Relaxed structures: InGa5AlSb7

One point defect at a time was put into InGa5AlSb7: Ga vacancy (site 3 of 5); Sb vacancy (site 7 of 7). The perfect cell has 28 atoms. Its lattice was held, and the atoms relaxed.

A neutral Ga vacancy (site 3 of 5) in InGa5AlSb7 (Cm), 28-atom cell, relaxed in r2SCAN:
27
Lattice="-1.2278 4.387 6.0765 1.2278 4.387 -6.0765 -15.6423 -2.1935 0.0023" pbc="T T T"
Al -14.407 2.195 -6.057
Ga -10.008 2.193 -5.164
Sb -1.245 4.392 -4.971
Sb -12.52 2.192 -4.112
Sb -7.765 2.191 -3.624
Ga -1.712 2.198 -3.445
Ga -12.957 0.006 -2.607
Ga -12.928 4.379 -2.602
Sb -4.249 2.199 -2.512
In -8.487 0.124 -1.752
In -8.487 4.26 -1.755
Sb 0.218 2.196 -1.54
Sb 0.267 6.578 -1.522
Ga -4.327 0.044 -0.849
Ga -4.34 4.35 -0.847
Sb -11.131 0.009 -0.658
Sb -11.117 4.376 -0.653
Al -0.038 4.386 0.012
Sb -6.68 -0.139 0.437
Sb -6.689 4.518 0.427
Ga -11.394 2.192 0.86
Sb -2.499 4.387 1.106
Ga -6.988 2.192 1.709
Sb -13.831 2.192 1.975
Ga -2.825 2.194 2.623
Sb -9.467 2.193 2.702
Sb -5.248 2.196 3.762

A neutral Ga vacancy (site 3 of 5) in InGa5AlSb7 (Cm), 28-atom cell, relaxed in PBEsol:
27
Lattice="-1.2214 4.3703 6.0451 1.2214 4.3703 -6.0451 -15.5981 -2.1851 -0.0052" pbc="T T T"
Al -14.361 2.188 -6.028
Ga -9.923 2.186 -5.135
Sb -1.255 4.374 -4.953
Sb -12.452 2.184 -4.104
Sb -7.603 2.185 -3.652
Ga -1.755 2.19 -3.434
Ga -12.931 0.01 -2.602
Ga -12.886 4.358 -2.596
Sb -4.323 2.189 -2.536
In -8.443 0.155 -1.744
In -8.439 4.215 -1.744
Sb 0.194 2.188 -1.547
Sb 0.266 6.551 -1.518
Ga -4.341 0.045 -0.847
Ga -4.36 4.33 -0.847
Sb -11.088 0.012 -0.667
Sb -11.067 4.356 -0.657
Al -0.048 4.367 0.015
Sb -6.681 -0.186 0.476
Sb -6.691 4.552 0.471
Ga -11.355 2.183 0.855
Sb -2.514 4.369 1.094
Ga -6.971 2.184 1.682
Sb -13.791 2.183 1.958
Ga -2.827 2.184 2.612
Sb -9.434 2.184 2.699
Sb -5.247 2.186 3.743

A neutral Sb vacancy (site 7 of 7) in InGa5AlSb7 (Cm), 28-atom cell, relaxed in r2SCAN:
27
Lattice="-1.2278 4.387 6.0765 1.2278 4.387 -6.0765 -15.6423 -2.1935 0.0023" pbc="T T T"
Ga -10.432 2.238 -5.22
Sb -12.99 2.267 -4.138
Sb -8.337 2.202 -3.468
Ga -12.991 0.037 -2.601
Ga -13.076 4.464 -2.536
Sb -4.049 2.135 -2.305
In -8.594 4.407 -1.735
Sb 0.207 2.261 -1.41
Sb 0.135 6.841 -1.435
Ga -4.172 4.424 -0.908
Sb -11.142 0.032 -0.649
Sb -11.215 4.434 -0.639
Al 0 4.579 -0.029
Sb -6.265 -0.058 0.223
Al -0.896 0.273 0.212
Sb -6.583 4.371 0.246
Ga -11.408 2.23 0.867
Sb -2.411 4.312 1.089
Ga -6.835 2.133 1.712
Ga -7.014 6.582 1.687
Sb -13.843 2.228 1.988
Ga -2.411 1.827 2.332
Sb -9.373 2.191 2.613
Ga -2.859 6.235 2.82
Sb -4.893 2.085 3.55
In -9.659 4.38 4.381
Ga -4.784 4.244 5.299

A neutral Sb vacancy (site 7 of 7) in InGa5AlSb7 (Cm), 28-atom cell, relaxed in PBEsol:
27
Lattice="-1.2214 4.3703 6.0451 1.2214 4.3703 -6.0451 -15.5981 -2.1851 -0.0052" pbc="T T T"
Ga -10.424 2.232 -5.199
Sb -12.981 2.259 -4.141
Sb -8.326 2.194 -3.46
Ga -12.957 0.036 -2.594
Ga -13.059 4.443 -2.526
Sb -4.063 2.119 -2.283
In -8.395 -0.006 -1.688
In -8.569 4.392 -1.729
Sb 0.208 2.249 -1.385
Sb 0.113 6.854 -1.424
Ga -4.151 4.411 -0.904
Sb -11.102 0.033 -0.654
Sb -11.186 4.422 -0.648
Al -0.003 4.58 -0.033
Sb -6.219 -0.056 0.205
Al -0.939 0.292 0.244
Sb -6.56 4.359 0.242
Ga -11.372 2.224 0.857
Sb -2.404 4.273 1.096
Ga -6.802 2.123 1.699
Ga -7.002 6.567 1.671
Sb -13.802 2.217 1.969
Ga -2.369 1.774 2.298
Sb -9.335 2.183 2.591
Ga -2.859 6.207 2.815
Sb -4.841 2.069 3.512
Ga -4.74 4.213 5.273
